Relaxed structures: In2GaAlO6

One point defect at a time was put into In2GaAlO6: Ga interstitial; In interstitial. The perfect cell has 30 atoms. Its lattice was held, and the atoms relaxed.

A neutral Ga interstitial in In2GaAlO6 (P-6m2), 30-atom cell, relaxed in PBE (VASP):
{"group": "P31m", "cell": {"a": 5.766, "c": 12.123}, "sites": [["Al", "3c", 0, 0.6404, 0.4873], ["Ga", "1a", 0, 0, 0.6475], ["Ga", "3c", 0, 0.353, 0.013], ["In", "1a", 0, 0, 0.2558], ["In", "1a", 0, 0, 0.8375], ["In", "2b", "1/3", "2/3", 0.2522], ["In", "2b", "1/3", "2/3", 0.7441], ["O", "1a", 0, 0, 0.0077], ["O", "1a", 0, 0, 0.4939], ["O", "2b", "1/3", "2/3", 0.0214], ["O", "2b", "1/3", "2/3", 0.4851], ["O", "3c", 0, 0.3284, 0.1719], ["O", "3c", 0, 0.3859, 0.8482], ["O", "3c", 0, 0.6431, 0.6388], ["O", "3c", 0, 0.6681, 0.3399]]}

A neutral In interstitial in In2GaAlO6 (P-6m2), 30-atom cell, relaxed in PBE (VASP):
31
Lattice="4.9934 -2.8829 0 -4.9934 -2.8829 0 0 0 -12.1229" pbc="T T T"
O -4.597 -3.006 -11.941
O 1.268 -3.006 -11.941
Ga -1.664 -3.011 -10.993
O 3.329 -3.747 -9.865
O -3.101 -3.56 -9.878
O -0.228 -3.56 -9.878
In 0.008 -5.565 -9.079
In 1.656 -2.682 -9.079
In -1.664 -2.643 -8.386
O 1.489 -4.517 -7.863
O 0.175 -1.634 -7.863
O -1.664 -4.755 -7.84
O -1.664 -2.659 -6.21
Al -1.664 -4.662 -6.072
Al 1.618 -4.598 -6.068
Al 0.047 -1.715 -6.068
O -0.003 -5.592 -5.928
O 1.668 -2.709 -5.928
O 1.753 -4.712 -4.271
O -1.664 -4.48 -4.282
O -0.089 -1.829 -4.271
In -0.03 -5.613 -3.463
In 1.695 -2.73 -3.463
In -1.664 -2.683 -3.073
O -3.424 -3.73 -2.296
O 0.095 -3.73 -2.296
O 3.329 -3.558 -2.228
Ga 0.169 -4.238 -0.554
Ga 1.496 -1.355 -0.554
O -1.664 -4.451 -0.134
In 3.329 -3.783 -0.08
